MoCoRhGa (P4/nmm)

MoCoRhGa was derived from VRh2Ga (I4/mmm) by replacing V by Mo, then making a 1 + 1 superlattice of Rh and Co (001) planes.

PBEsol: plane-wave DFT (VASP), gave the structure
PET-OMat-S: machine-learned potential, relaxed for itself
r2SCAN: meta-GGA DFT (VASP), at the PBEsol geometry
mBEEF: meta-GGA DFT (VASP), at the PBEsol geometry

Computing times, on virtual CPUs of a shared Intel Xeon server
Method | k-points | One run
PBEsol (VASP) | 10×10×5 | not given
r2SCAN (VASP) | 10×10×5 | not given
mBEEF (VASP) | 10×10×5 | not given
PET-OMat-S | n/a | under 1 s on 1 CPU
PBEsol+DMFT (w2dynamics) | 10×10×6 | 20 min on 8 CPUs
One run is the wall time to compute the 8-atom cell from scratch, at fixed geometry with those k-points, plus any analysis of its bands, orbitals and charges, which differs between methods. DMFT's k-points and times are for primitive cells, which can have fewer atoms, and one run covers its bands and all the iterations of its loop.

mBEEF is a meta-GGA that was fitted to molecules, solids and adsorption together. The density of states is a broadened average over interpolated bands, and can be 20% or more from the value at the Fermi level itself. The spins were started parallel, and another order may lie lower.

The crystal is tetragonal, P4/nmm (No. 129, origin choice 1), with a = 3.868 Å, c = 7.003 Å. Its sites are Mo 2c (0, 1/2, 0.228); Ga 2c (1/2, 0, 0.237); Co 2a (0, 0, 0); Rh 2b (0, 0, 1/2).

Formation energy (eV/atom): PBEsol gives −0.227, PET-OMat-S gives −0.194
Spin moment per atom (μB): PBEsol gives 0.25, r2SCAN gives 0.28, mBEEF gives 0.27
Volume per atom (Å³): PBEsol gives 13.10, PET-OMat-S gives 13.57
Bulk modulus (GPa): PET-OMat-S gives 203
Density of states within 0.4 eV of E_F (states/eV per atom): PBEsol gives 0.80, r2SCAN gives 0.53, mBEEF gives 0.51

It has no band gap in PBEsol, and the states at the Fermi level are mainly Mo d and Co d. Dynamical mean-field theory (PBEsol+DMFT in w2dynamics; U = 7.3 eV and J = 0.88 eV on Co d; U = 3.2 eV and J = 0.53 eV on Mo d; U = 4.5 eV and J = 0.67 eV on Rh d) describes the paramagnet at 600 K. Such results depend on U and J. The paramagnet is a Fermi liquid. It has a mass enhancement of 1.5 and no large unscreened d moment.

At 0 K, PET-OMat-S finds no imaginary vibration in a supercell of 32 atoms.